Relaxed structures: Nb3Pt

In Nb3Pt, a fraction x of the Pt atoms was replaced by Ir. Every composition used one cell of 8 atoms with 2 of these sites, and the atoms and the lattice relaxed.

Nb6IrPt (Pm-3), relaxed in SCAN+rVV10 (VASP):
{"group": "Pm-3", "cell": {"a": 5.122}, "sites": [["Ir", "1a", 0, 0, 0], ["Nb", "6f", 0, 0.5, 0.2485], ["Pt", "1b", 0.5, 0.5, 0.5]]}

Nb6IrPt (Pm-3), relaxed in HSE06 (our DFT code):
{"group": "Pm-3", "cell": {"a": 5.139}, "sites": [["Ir", "1a", 0, 0, 0], ["Nb", "6f", 0, 0.5, 0.2489], ["Pt", "1b", 0.5, 0.5, 0.5]]}

Nb6IrPt (Pm-3), relaxed in vdW-DF-cx (SIESTA):
{"group": "Pm-3", "cell": {"a": 5.134}, "sites": [["Ir", "1a", 0, 0, 0], ["Nb", "6f", 0, 0.5, 0.2483], ["Pt", "1b", 0.5, 0.5, 0.5]]}
